Relaxed structures: Gd2Sn2O7

In Gd2Sn2O7, one O atom in 28 (next to 4 Gd) was replaced by C or Si. All runs used one cell of 44 atoms, in which the atoms and the lattice relaxed.

C substituting for O (next to 4 Gd) in Gd2Sn2O7 (Fd-3m), 1 in 28, spin-polarized, relaxed in PBEsol (our DFT code):
{"group": "P-4m2", "cell": {"a": 7.419, "c": 10.466}, "sites": [["C", "1d", 0, 0, 0.5], ["Gd", "4j", 0, 0.2574, 0.6282], ["Gd", "4k", 0.2515, 0.5, 0.8763], ["O", "1b", 0.5, 0.5, 0], ["O", "2e", 0, 0, 0.2127], ["O", "2f", 0.5, 0.5, 0.2854], ["O", "2g", 0, 0.5, 0.0388], ["O", "2g", 0, 0.5, 0.4631], ["O", "2g", 0, 0.5, 0.7539], ["O", "4h", 0.2123, 0.2123, 0], ["O", "4i", 0.2898, 0.2898, 0.5], ["O", "8l", 0.2138, 0.2877, 0.2493], ["Sn", "4j", 0, 0.2499, 0.1255], ["Sn", "4k", 0.2507, 0.5, 0.3748]]}

C substituting for O (next to 4 Gd) in Gd2Sn2O7 (Fd-3m), 1 in 28, spin-polarized, relaxed in r2SCAN (our DFT code):
{"group": "P-4m2", "cell": {"a": 7.437, "c": 10.492}, "sites": [["C", "1d", 0, 0, 0.5], ["Gd", "4j", 0, 0.2572, 0.6284], ["Gd", "4k", 0.2515, 0.5, 0.8763], ["O", "1b", 0.5, 0.5, 0], ["O", "2e", 0, 0, 0.2103], ["O", "2f", 0.5, 0.5, 0.2872], ["O", "2g", 0, 0.5, 0.0407], ["O", "2g", 0, 0.5, 0.4613], ["O", "2g", 0, 0.5, 0.7539], ["O", "4h", 0.2104, 0.2104, 0], ["O", "4i", 0.2921, 0.2921, 0.5], ["O", "8l", 0.2116, 0.2896, 0.2494], ["Sn", "4j", 0, 0.2499, 0.1254], ["Sn", "4k", 0.2507, 0.5, 0.3748]]}

Si substituting for O (next to 4 Gd) in Gd2Sn2O7 (Fd-3m), 1 in 28, spin-polarized, relaxed in PBEsol (our DFT code):
{"group": "P-4m2", "cell": {"a": 7.454, "c": 10.62}, "sites": [["Gd", "4j", 0, 0.2687, 0.6446], ["Gd", "4k", 0.2562, 0.5, 0.8793], ["O", "1b", 0.5, 0.5, 0], ["O", "2e", 0, 0, 0.1983], ["O", "2f", 0.5, 0.5, 0.2852], ["O", "2g", 0, 0.5, 0.0403], ["O", "2g", 0, 0.5, 0.4684], ["O", "2g", 0, 0.5, 0.7696], ["O", "4h", 0.2164, 0.2164, 0], ["O", "4i", 0.291, 0.291, 0.5], ["O", "8l", 0.2133, 0.2881, 0.2488], ["Si", "1d", 0, 0, 0.5], ["Sn", "4j", 0, 0.2516, 0.1234], ["Sn", "4k", 0.2494, 0.5, 0.3768]]}

Si substituting for O (next to 4 Gd) in Gd2Sn2O7 (Fd-3m), 1 in 28, spin-polarized, relaxed in r2SCAN (our DFT code):
{"group": "P-4m2", "cell": {"a": 7.473, "c": 10.647}, "sites": [["Gd", "4j", 0, 0.2687, 0.6439], ["Gd", "4k", 0.2561, 0.5, 0.8794], ["O", "1b", 0.5, 0.5, 0], ["O", "2e", 0, 0, 0.1946], ["O", "2f", 0.5, 0.5, 0.2866], ["O", "2g", 0, 0.5, 0.0426], ["O", "2g", 0, 0.5, 0.4664], ["O", "2g", 0, 0.5, 0.7697], ["O", "4h", 0.2149, 0.2149, 0], ["O", "4i", 0.294, 0.294, 0.5], ["O", "8l", 0.2111, 0.2895, 0.2491], ["Si", "1d", 0, 0, 0.5], ["Sn", "4j", 0, 0.2515, 0.1233], ["Sn", "4k", 0.2496, 0.5, 0.3765]]}

Si substituting for O (next to 4 Gd) in Gd2Sn2O7 (Fd-3m), 1 in 28, spin-polarized, relaxed in SCAN+rVV10 (VASP):
{"group": "P-4m2", "cell": {"a": 7.451, "c": 10.609}, "sites": [["Gd", "4j", 0, 0.2692, 0.6435], ["Gd", "4k", 0.2563, 0.5, 0.8791], ["O", "1b", 0.5, 0.5, 0], ["O", "2e", 0, 0, 0.1951], ["O", "2f", 0.5, 0.5, 0.2865], ["O", "2g", 0, 0.5, 0.0415], ["O", "2g", 0, 0.5, 0.4675], ["O", "2g", 0, 0.5, 0.7698], ["O", "4h", 0.2156, 0.2156, 0], ["O", "4i", 0.2929, 0.2929, 0.5], ["O", "8l", 0.2115, 0.2892, 0.2491], ["Si", "1d", 0, 0, 0.5], ["Sn", "4j", 0, 0.2511, 0.1227], ["Sn", "4k", 0.2495, 0.5, 0.3767]]}

Si substituting for O (next to 4 Gd) in Gd2Sn2O7 (Fd-3m), 1 in 28, spin-polarized, relaxed in HSE06 (our DFT code):
{"group": "P-4m2", "cell": {"a": 7.463, "c": 10.642}, "sites": [["Gd", "4j", 0, 0.2686, 0.6445], ["Gd", "4k", 0.2562, 0.5, 0.8795], ["O", "1b", 0.5, 0.5, 0], ["O", "2e", 0, 0, 0.1935], ["O", "2f", 0.5, 0.5, 0.287], ["O", "2g", 0, 0.5, 0.0433], ["O", "2g", 0, 0.5, 0.4662], ["O", "2g", 0, 0.5, 0.7698], ["O", "4h", 0.2147, 0.2147, 0], ["O", "4i", 0.2944, 0.2944, 0.5], ["O", "8l", 0.2106, 0.2898, 0.2492], ["Si", "1d", 0, 0, 0.5], ["Sn", "4j", 0, 0.2516, 0.1233], ["Sn", "4k", 0.2497, 0.5, 0.3767]]}
